Crystal record: Mg2Cd3HgTe6 (P3m1)

The starting structure is that of CdTe (F-43m), with 1/3 of the Cd replaced by Mg and 1/6 of the Cd replaced by Hg in one ordered arrangement.

How was it computed?
The geometry is from r2SCAN (our DFT code, 500 eV cutoff) under symmetry constraints. Single-point runs followed with the hybrid HSE06 (our DFT code).

Computing times, on virtual CPUs of a shared AMD EPYC server
Method | k-points | One run
r2SCAN (our DFT code) | 7×7×1 | 75 s on 1 CPU
mBEEF (VASP) | 7×7×1 | not given
TPSS (VASP) | 7×7×1 | not given
HSE06 (our DFT code) | 4×4×1 | 85 s on 2 CPUs
HISS+SOC (our DFT code) | 4×4×1 | 4.1 min on 8 CPUs
One run is the wall time to compute the 12-atom cell from scratch, at fixed geometry with those k-points, plus any analysis of its bands, orbitals and charges, which differs between methods.

Spin-orbit coupling is left out of the properties listed below, though the crystal holds Hg and Te. For the thermal conductivity, force constants were fitted to randomly displaced supercells, with k-meshes of their own, for the phonons' Boltzmann equation with three-phonon, four-phonon and isotope scattering. The crystal is perfect, ordered and at its 0 K volume, and conduction and scattering by electrons are left out. With r2SCAN or PBEsol, half of about 90 measured crystals came within a fifth and nine in ten within a factor of 2, not counting the softest and most anharmonic, for which no value is given. Heat that tunnels between modes is added, by Wigner's formula. A random alloy can conduct several times less than an ordered one, and tens of times less if its masses differ widely. A learned potential lacks long-range dipole forces, and is typically 10 to 25% from DFT.

Where are the atoms?
The crystal is trigonal, P3m1 (No. 156), with a = 4.623 Å, c = 22.562 Å. Its sites are Mg 1b (1/3, 2/3, 0.6677), 1b (1/3, 2/3, 0.1676); Cd 1a (0, 0, 0.0007), 1a (0, 0, 0.5006), 1c (2/3, 1/3, 0.3324); Te 1a (0, 0, 0.8751), 1c (2/3, 1/3, 0.7057), 1b (1/3, 2/3, 0.5434), 1a (0, 0, 0.3749), 1c (2/3, 1/3, 0.2063), 1b (1/3, 2/3, 0.0434); Hg 1c (2/3, 1/3, 0.8321).

What does the calculation predict?
Property | Method and value
Band gap (eV) | r2SCAN gives 0.89, HSE06 gives 1.28
Formation energy (eV/atom) | r2SCAN gives −0.667
Volume per atom (Å³) | r2SCAN gives 34.79
Mean lattice thermal conductivity at 300 K (W/(m K)) | r2SCAN gives 2.30

In r2SCAN the gap is direct; the valence edge is mainly Te p. PBEsol in our DFT code disagrees on the band gap, giving 0.51 eV. AM05 in the program VASP disagrees on the band gap, giving 0.53 eV.

What is known of its stability?
At 0 K, r2SCAN finds no imaginary vibration at the zone centre.